Relaxed structures: TiNb5

Hydrostatic pressure was applied to TiNb5. The atoms and the lattice relaxed at each pressure.

TiNb5 (Cmmm), relaxed in HSE06:
{"group": "Cmmm", "cell": {"a": 4.592, "b": 14.072, "c": 3.284}, "sites": [["Nb", "2c", 0, 0.5, 0.5], ["Nb", "4i", 0, 0.3396, 0], ["Nb", "4j", 0, 0.1696, 0.5], ["Ti", "2a", 0, 0, 0]]}

TiNb5 (Cmmm), relaxed in HSE03:
{"group": "Cmmm", "cell": {"a": 4.6, "b": 14.056, "c": 3.286}, "sites": [["Nb", "2c", 0, 0.5, 0.5], ["Nb", "4i", 0, 0.339, 0], ["Nb", "4j", 0, 0.1696, 0.5], ["Ti", "2a", 0, 0, 0]]}

TiNb5 (Cmmm), at 2.5 GPa, relaxed in r2SCAN:
{"group": "Cmmm", "cell": {"a": 4.62, "b": 13.884, "c": 3.289}, "sites": [["Nb", "2c", 0, 0.5, 0.5], ["Nb", "4i", 0, 0.3373, 0], ["Nb", "4j", 0, 0.1694, 0.5], ["Ti", "2a", 0, 0, 0]]}

TiNb5 (Cmmm), at 2.5 GPa, relaxed in PBEsol:
{"group": "Cmmm", "cell": {"a": 4.587, "b": 13.727, "c": 3.253}, "sites": [["Nb", "2c", 0, 0.5, 0.5], ["Nb", "4i", 0, 0.3366, 0], ["Nb", "4j", 0, 0.1687, 0.5], ["Ti", "2a", 0, 0, 0]]}

TiNb5 (Cmmm), at 2.5 GPa, relaxed in HSE06:
{"group": "Cmmm", "cell": {"a": 4.572, "b": 14.007, "c": 3.267}, "sites": [["Nb", "2c", 0, 0.5, 0.5], ["Nb", "4i", 0, 0.3395, 0], ["Nb", "4j", 0, 0.1695, 0.5], ["Ti", "2a", 0, 0, 0]]}

TiNb5 (Cmmm), at 2.5 GPa, relaxed in HSE03:
{"group": "Cmmm", "cell": {"a": 4.58, "b": 13.971, "c": 3.27}, "sites": [["Nb", "2c", 0, 0.5, 0.5], ["Nb", "4i", 0, 0.3388, 0], ["Nb", "4j", 0, 0.1697, 0.5], ["Ti", "2a", 0, 0, 0]]}

TiNb5 (Cmmm), at 5 GPa, relaxed in r2SCAN:
{"group": "Cmmm", "cell": {"a": 4.599, "b": 13.814, "c": 3.273}, "sites": [["Nb", "2c", 0, 0.5, 0.5], ["Nb", "4i", 0, 0.3373, 0], ["Nb", "4j", 0, 0.1691, 0.5], ["Ti", "2a", 0, 0, 0]]}

TiNb5 (Cmmm), at 5 GPa, relaxed in PBEsol:
{"group": "Cmmm", "cell": {"a": 4.568, "b": 13.663, "c": 3.237}, "sites": [["Nb", "2c", 0, 0.5, 0.5], ["Nb", "4i", 0, 0.3366, 0], ["Nb", "4j", 0, 0.1684, 0.5], ["Ti", "2a", 0, 0, 0]]}

TiNb5 (Cmmm), at 5 GPa, relaxed in HSE06:
{"group": "Cmmm", "cell": {"a": 4.552, "b": 13.953, "c": 3.249}, "sites": [["Nb", "2c", 0, 0.5, 0.5], ["Nb", "4i", 0, 0.3394, 0], ["Nb", "4j", 0, 0.1694, 0.5], ["Ti", "2a", 0, 0, 0]]}

TiNb5 (Cmmm), at 5 GPa, relaxed in HSE03:
{"group": "Cmmm", "cell": {"a": 4.561, "b": 13.906, "c": 3.254}, "sites": [["Nb", "2c", 0, 0.5, 0.5], ["Nb", "4i", 0, 0.3387, 0], ["Nb", "4j", 0, 0.1696, 0.5], ["Ti", "2a", 0, 0, 0]]}

TiNb5 (Cmmm), at 7.5 GPa, relaxed in r2SCAN:
{"group": "Cmmm", "cell": {"a": 4.581, "b": 13.749, "c": 3.258}, "sites": [["Nb", "2c", 0, 0.5, 0.5], ["Nb", "4i", 0, 0.3372, 0], ["Nb", "4j", 0, 0.1689, 0.5], ["Ti", "2a", 0, 0, 0]]}

TiNb5 (Cmmm), at 7.5 GPa, relaxed in PBEsol:
{"group": "Cmmm", "cell": {"a": 4.549, "b": 13.599, "c": 3.224}, "sites": [["Nb", "2c", 0, 0.5, 0.5], ["Nb", "4i", 0, 0.3366, 0], ["Nb", "4j", 0, 0.1682, 0.5], ["Ti", "2a", 0, 0, 0]]}

TiNb5 (Cmmm), at 7.5 GPa, relaxed in HSE06:
{"group": "Cmmm", "cell": {"a": 4.532, "b": 13.893, "c": 3.234}, "sites": [["Nb", "2c", 0, 0.5, 0.5], ["Nb", "4i", 0, 0.3393, 0], ["Nb", "4j", 0, 0.1693, 0.5], ["Ti", "2a", 0, 0, 0]]}

TiNb5 (Cmmm), at 7.5 GPa, relaxed in HSE03:
{"group": "Cmmm", "cell": {"a": 4.544, "b": 13.833, "c": 3.24}, "sites": [["Nb", "2c", 0, 0.5, 0.5], ["Nb", "4i", 0, 0.3386, 0], ["Nb", "4j", 0, 0.1695, 0.5], ["Ti", "2a", 0, 0, 0]]}

TiNb5 (Cmmm), at 10 GPa, relaxed in r2SCAN:
{"group": "Cmmm", "cell": {"a": 4.563, "b": 13.684, "c": 3.243}, "sites": [["Nb", "2c", 0, 0.5, 0.5], ["Nb", "4i", 0, 0.3372, 0], ["Nb", "4j", 0, 0.1687, 0.5], ["Ti", "2a", 0, 0, 0]]}

TiNb5 (Cmmm), at 10 GPa, relaxed in PBEsol:
{"group": "Cmmm", "cell": {"a": 4.532, "b": 13.539, "c": 3.209}, "sites": [["Nb", "2c", 0, 0.5, 0.5], ["Nb", "4i", 0, 0.3365, 0], ["Nb", "4j", 0, 0.1681, 0.5], ["Ti", "2a", 0, 0, 0]]}

TiNb5 (Cmmm), at 10 GPa, relaxed in HSE06:
{"group": "Cmmm", "cell": {"a": 4.518, "b": 13.822, "c": 3.221}, "sites": [["Nb", "2c", 0, 0.5, 0.5], ["Nb", "4i", 0, 0.3392, 0], ["Nb", "4j", 0, 0.1693, 0.5], ["Ti", "2a", 0, 0, 0]]}

TiNb5 (Cmmm), at 10 GPa, relaxed in HSE03:
{"group": "Cmmm", "cell": {"a": 4.53, "b": 13.762, "c": 3.227}, "sites": [["Nb", "2c", 0, 0.5, 0.5], ["Nb", "4i", 0, 0.3385, 0], ["Nb", "4j", 0, 0.1695, 0.5], ["Ti", "2a", 0, 0, 0]]}
